Relaxed structures: Cd2SnZnO4

In Cd2SnZnO4, every Zn atom was replaced by Mg or Cu. Each began in the structure of Cd2SnZnO4, and the atoms and the lattice relaxed within its symmetry.

Cd2SnZnO4 (Imm2), unstable to distortion according to a learned potential, relaxed in PBEsol (VASP):
{"group": "Imm2", "cell": {"a": 5.688, "b": 5.843, "c": 7.759}, "sites": [["Cd", "2a", 0, 0, 0.6809], ["Cd", "2b", 0, 0.5, 0.3587], ["O", "8e", 0.2437, 0.228, 0.2572], ["Sn", "2a", 0, 0, 0.1278], ["Zn", "2b", 0, 0.5, 0.804]]}

Cd2SnZnO4 (Imm2), unstable to distortion according to a learned potential, relaxed in LDA (SIESTA) (doubtful: it relaxed to a cell whose proportions differ from the given one's by over 8%):
{"group": "Imm2", "cell": {"a": 5.624, "b": 5.728, "c": 6.938}, "sites": [["Cd", "2a", 0, 0, 0.6384], ["Cd", "2b", 0, 0.5, 0.3792], ["O", "8e", 0.2473, 0.2313, 0.2619], ["Sn", "2a", 0, 0, 0.1111], ["Zn", "2b", 0, 0.5, 0.8238]]}

Cd2SnMgO4 (Imm2), unstable to distortion according to a learned potential, relaxed in PBEsol (VASP):
{"group": "Imm2", "cell": {"a": 5.705, "b": 5.849, "c": 7.948}, "sites": [["Cd", "2a", 0, 0, 0.6878], ["Cd", "2b", 0, 0.5, 0.3491], ["Mg", "2b", 0, 0.5, 0.8049], ["O", "8e", 0.2443, 0.2278, 0.2566], ["Sn", "2a", 0, 0, 0.1317]]}

Cd2SnMgO4 (Imm2), unstable to distortion according to a learned potential, relaxed in LDA (SIESTA) (doubtful: it relaxed to a cell whose proportions differ from the given one's by over 8%):
{"group": "Imm2", "cell": {"a": 5.649, "b": 5.744, "c": 7.155}, "sites": [["Cd", "2a", 0, 0, 0.6508], ["Cd", "2b", 0, 0.5, 0.37], ["Mg", "2b", 0, 0.5, 0.8246], ["O", "8e", 0.2464, 0.2319, 0.2595], ["Sn", "2a", 0, 0, 0.1166]]}

Cd2SnCuO4 (Imm2), unstable to distortion according to a learned potential, relaxed in PBEsol (VASP):
{"group": "Imm2", "cell": {"a": 5.581, "b": 5.798, "c": 7.468}, "sites": [["Cd", "2a", 0, 0, 0.6641], ["Cd", "2b", 0, 0.5, 0.3768], ["Cu", "2b", 0, 0.5, 0.7867], ["O", "8e", 0.2465, 0.225, 0.2627], ["Sn", "2a", 0, 0, 0.1217]]}

Cd2SnCuO4 (Imm2), unstable to distortion according to a learned potential, relaxed in LDA (SIESTA) (doubtful: it relaxed to a cell whose proportions differ from the given one's by over 8%):
{"group": "Imm2", "cell": {"a": 5.591, "b": 5.729, "c": 6.665}, "sites": [["Cd", "2a", 0, 0, 0.6226], ["Cd", "2b", 0, 0.5, 0.3826], ["Cu", "2b", 0, 0.5, 0.8055], ["O", "8e", 0.2496, 0.228, 0.2709], ["Sn", "2a", 0, 0, 0.1058]]}
